Relaxed structures: GeSi2N4

Films of GeSi2N4 with (010) faces were cut to different thicknesses. Each has the bulk's composition, and bare surfaces. Indices refer to the conventional cell of the ordered crystal (P21/m). On the hexagonal axes of the simpler crystal in which Si and Ge aren't told apart, (010) is of the type {0001}. The in-plane lattice was held at the bulk's, and all atoms relaxed.

The (010) surface of GeSi2N4 (P21/m), 4.5 Å film, relaxed in PBE (GPAW):
21
Lattice="7.8561 0.0074 0 -3.8653 6.7844 0 0 0 15.9831" pbc="T T F"
N 0.112 4.473 6.154
N 2.485 0.475 6.44
N 6.417 1.942 6.384
N 3.084 4.544 6.488
Ge -1.46 5.515 6.569
Si -0.068 2.782 6.652
Si 1.623 5.231 6.684
Si 2.437 1.312 7.992
Ge 5.581 1.473 7.992
N 3.892 2.296 7.992
N 1.021 2.457 7.992
Si 3.835 4.064 7.992
N -2.298 4.607 7.992
N 1.287 6.345 7.992
Si -0.068 2.782 9.331
Si 1.623 5.231 9.299
Ge -1.46 5.515 9.414
N 2.485 0.475 9.543
N 3.084 4.544 9.495
N 6.417 1.942 9.599
N 0.112 4.473 9.829

The (010) surface of GeSi2N4 (P21/m), 6.0 Å film, relaxed in PBE (GPAW):
28
Lattice="7.8561 0.0074 0 -3.8653 6.7844 0 0 0 17.4746" pbc="T T F"
N 0.115 4.486 6.24
N 6.44 2.081 6.331
N 2.595 0.394 6.414
N 2.972 4.509 6.46
Ge -1.456 5.46 6.661
Si -0.018 2.815 6.754
Si 1.577 5.271 6.79
Ge 5.577 1.507 7.821
Si 2.466 1.281 7.873
Si 3.793 4.056 7.87
N 1.016 2.296 8.023
N 3.889 2.307 7.979
N -2.449 4.73 8.018
N 1.452 6.432 8.04
N 2.539 0.36 9.434
N 6.439 2.062 9.457
N 0.102 4.485 9.496
N 2.975 4.496 9.452
Si 0.198 2.735 9.605
Si 1.525 5.511 9.601
Ge -1.586 5.285 9.654
Si 2.414 1.521 10.684
Si 4.009 3.977 10.72
Ge 5.447 1.331 10.814
N 1.019 2.283 11.015
N -2.45 4.711 11.143
N 1.396 6.398 11.061
N 3.876 2.306 11.234

The (010) surface of GeSi2N4 (P21/m), 7.5 Å film, relaxed in PBE (GPAW):
35
Lattice="7.8561 0.0074 0 -3.8653 6.7844 0 0 0 18.9662" pbc="T T F"
N 0.113 4.483 6.196
N 6.454 2.058 6.344
N 2.599 0.38 6.451
N 2.964 4.518 6.494
Ge -1.484 5.438 6.58
Si -0.001 2.806 6.706
Si 1.565 5.293 6.75
Si 2.483 1.262 7.935
Ge 5.588 1.543 7.871
Si 3.76 4.041 7.926
N 1.056 2.326 7.986
N 3.886 2.297 7.954
N -2.438 4.648 7.954
N 1.397 6.458 8
N 2.397 0.37 9.483
N 6.508 1.947 9.483
Si 0.203 2.72 9.483
N 0.11 4.482 9.483
N 3.026 4.578 9.483
Ge -1.596 5.296 9.483
Si 1.546 5.524 9.483
Si 2.483 1.262 11.032
N 1.056 2.326 10.98
N 3.886 2.297 11.012
Si 3.76 4.041 11.04
N -2.438 4.648 11.013
N 1.397 6.458 10.966
Ge 5.588 1.543 11.095
Si 1.565 5.293 12.217
Si -0.001 2.806 12.26
Ge -1.484 5.438 12.386
N 2.599 0.38 12.515
N 2.964 4.518 12.472
N 6.454 2.058 12.622
N 0.113 4.483 12.77
